Relaxed structures: PdCoNi2Ge2

In PdCoNi2Ge2, every Co atom was replaced by Ti or Ir. Each began in the structure of PdCoNi2Ge2, and the atoms and the lattice relaxed within its symmetry.

PdCoNi2Ge2 (P-6m2), unstable to distortion according to a learned potential, relaxed in PBEsol (VASP):
{"group": "P-6m2", "cell": {"a": 4.084, "c": 5.117}, "sites": [["Co", "1b", 0, 0, 0.5], ["Ge", "1a", 0, 0, 0], ["Ge", "1d", "1/3", "2/3", 0.5], ["Ni", "2i", "2/3", "1/3", 0.2583], ["Pd", "1c", "1/3", "2/3", 0]]}

PdCoNi2Ge2 (P-6m2), unstable to distortion according to a learned potential, relaxed in rVV10 (our DFT code):
{"group": "P-6m2", "cell": {"a": 4.169, "c": 5.242}, "sites": [["Co", "1b", 0, 0, 0.5], ["Ge", "1a", 0, 0, 0], ["Ge", "1d", "1/3", "2/3", 0.5], ["Ni", "2i", "2/3", "1/3", 0.2592], ["Pd", "1c", "1/3", "2/3", 0]]}

PdCoNi2Ge2 (P-6m2), unstable to distortion according to a learned potential, relaxed in MS-B86bl (VASP):
{"group": "P-6m2", "cell": {"a": 4.087, "c": 5.135}, "sites": [["Co", "1b", 0, 0, 0.5], ["Ge", "1a", 0, 0, 0], ["Ge", "1d", "1/3", "2/3", 0.5], ["Ni", "2i", "2/3", "1/3", 0.258], ["Pd", "1c", "1/3", "2/3", 0]]}

PdCoNi2Ge2 (P-6m2), unstable to distortion according to a learned potential, relaxed in HSE06 (our DFT code):
{"group": "P-6m2", "cell": {"a": 4.074, "c": 5.155}, "sites": [["Co", "1b", 0, 0, 0.5], ["Ge", "1a", 0, 0, 0], ["Ge", "1d", "1/3", "2/3", 0.5], ["Ni", "2i", "2/3", "1/3", 0.2573], ["Pd", "1c", "1/3", "2/3", 0]]}

PdTiNi2Ge2 (P-6m2), unstable to distortion according to a learned potential, relaxed in PBEsol (VASP):
{"group": "P-6m2", "cell": {"a": 4.264, "c": 5.161}, "sites": [["Ge", "1a", 0, 0, 0], ["Ge", "1d", "1/3", "2/3", 0.5], ["Ni", "2i", "2/3", "1/3", 0.2586], ["Pd", "1c", "1/3", "2/3", 0], ["Ti", "1b", 0, 0, 0.5]]}

PdTiNi2Ge2 (P-6m2), unstable to distortion according to a learned potential, relaxed in rVV10 (our DFT code):
{"group": "P-6m2", "cell": {"a": 4.358, "c": 5.271}, "sites": [["Ge", "1a", 0, 0, 0], ["Ge", "1d", "1/3", "2/3", 0.5], ["Ni", "2i", "2/3", "1/3", 0.2598], ["Pd", "1c", "1/3", "2/3", 0], ["Ti", "1b", 0, 0, 0.5]]}

PdTiNi2Ge2 (P-6m2), unstable to distortion according to a learned potential, relaxed in MS-B86bl (VASP):
{"group": "P-6m2", "cell": {"a": 4.287, "c": 5.171}, "sites": [["Ge", "1a", 0, 0, 0], ["Ge", "1d", "1/3", "2/3", 0.5], ["Ni", "2i", "2/3", "1/3", 0.258], ["Pd", "1c", "1/3", "2/3", 0], ["Ti", "1b", 0, 0, 0.5]]}

PdTiNi2Ge2 (P-6m2), unstable to distortion according to a learned potential, relaxed in HSE06 (our DFT code):
{"group": "P-6m2", "cell": {"a": 4.286, "c": 5.175}, "sites": [["Ge", "1a", 0, 0, 0], ["Ge", "1d", "1/3", "2/3", 0.5], ["Ni", "2i", "2/3", "1/3", 0.2601], ["Pd", "1c", "1/3", "2/3", 0], ["Ti", "1b", 0, 0, 0.5]]}

PdIrNi2Ge2 (P-6m2), unstable to distortion according to a learned potential, relaxed in PBEsol (VASP):
{"group": "P-6m2", "cell": {"a": 4.18, "c": 5.238}, "sites": [["Ge", "1a", 0, 0, 0], ["Ge", "1d", "1/3", "2/3", 0.5], ["Ir", "1b", 0, 0, 0.5], ["Ni", "2i", "2/3", "1/3", 0.2475], ["Pd", "1c", "1/3", "2/3", 0]]}

PdIrNi2Ge2 (P-6m2), unstable to distortion according to a learned potential, relaxed in rVV10 (our DFT code):
{"group": "P-6m2", "cell": {"a": 4.264, "c": 5.369}, "sites": [["Ge", "1a", 0, 0, 0], ["Ge", "1d", "1/3", "2/3", 0.5], ["Ir", "1b", 0, 0, 0.5], ["Ni", "2i", "2/3", "1/3", 0.2475], ["Pd", "1c", "1/3", "2/3", 0]]}

PdIrNi2Ge2 (P-6m2), unstable to distortion according to a learned potential, relaxed in MS-B86bl (VASP):
{"group": "P-6m2", "cell": {"a": 4.177, "c": 5.256}, "sites": [["Ge", "1a", 0, 0, 0], ["Ge", "1d", "1/3", "2/3", 0.5], ["Ir", "1b", 0, 0, 0.5], ["Ni", "2i", "2/3", "1/3", 0.2475], ["Pd", "1c", "1/3", "2/3", 0]]}

PdIrNi2Ge2 (P-6m2), unstable to distortion according to a learned potential, relaxed in HSE06 (our DFT code):
{"group": "P-6m2", "cell": {"a": 4.171, "c": 5.284}, "sites": [["Ge", "1a", 0, 0, 0], ["Ge", "1d", "1/3", "2/3", 0.5], ["Ir", "1b", 0, 0, 0.5], ["Ni", "2i", "2/3", "1/3", 0.2467], ["Pd", "1c", "1/3", "2/3", 0]]}

PdTiNi2Ge2 (P-6m2), held on the lattice of PdCoNi2Ge2, relaxed in r2SCAN (our DFT code):
{"group": "P-6m2", "cell": {"a": 4.093, "c": 5.146}, "sites": [["Ge", "1a", 0, 0, 0], ["Ge", "1d", "1/3", "2/3", 0.5], ["Ni", "2i", "2/3", "1/3", 0.259], ["Pd", "1c", "1/3", "2/3", 0], ["Ti", "1b", 0, 0, 0.5]]}

PdTiNi2Ge2 (P-6m2), held on the lattice of PdCoNi2Ge2, relaxed in PBEsol (VASP):
{"group": "P-6m2", "cell": {"a": 4.084, "c": 5.117}, "sites": [["Ge", "1a", 0, 0, 0], ["Ge", "1d", "1/3", "2/3", 0.5], ["Ni", "2i", "2/3", "1/3", 0.2589], ["Pd", "1c", "1/3", "2/3", 0], ["Ti", "1b", 0, 0, 0.5]]}

PdTiNi2Ge2 (P-6m2), held on the lattice of PdCoNi2Ge2, relaxed in rVV10 (our DFT code):
{"group": "P-6m2", "cell": {"a": 4.169, "c": 5.242}, "sites": [["Ge", "1a", 0, 0, 0], ["Ge", "1d", "1/3", "2/3", 0.5], ["Ni", "2i", "2/3", "1/3", 0.2601], ["Pd", "1c", "1/3", "2/3", 0], ["Ti", "1b", 0, 0, 0.5]]}

PdTiNi2Ge2 (P-6m2), held on the lattice of PdCoNi2Ge2, relaxed in MS-B86bl (VASP):
{"group": "P-6m2", "cell": {"a": 4.087, "c": 5.135}, "sites": [["Ge", "1a", 0, 0, 0], ["Ge", "1d", "1/3", "2/3", 0.5], ["Ni", "2i", "2/3", "1/3", 0.2583], ["Pd", "1c", "1/3", "2/3", 0], ["Ti", "1b", 0, 0, 0.5]]}

PdTiNi2Ge2 (P-6m2), held on the lattice of PdCoNi2Ge2, relaxed in HSE06 (our DFT code):
{"group": "P-6m2", "cell": {"a": 4.074, "c": 5.155}, "sites": [["Ge", "1a", 0, 0, 0], ["Ge", "1d", "1/3", "2/3", 0.5], ["Ni", "2i", "2/3", "1/3", 0.2596], ["Pd", "1c", "1/3", "2/3", 0], ["Ti", "1b", 0, 0, 0.5]]}
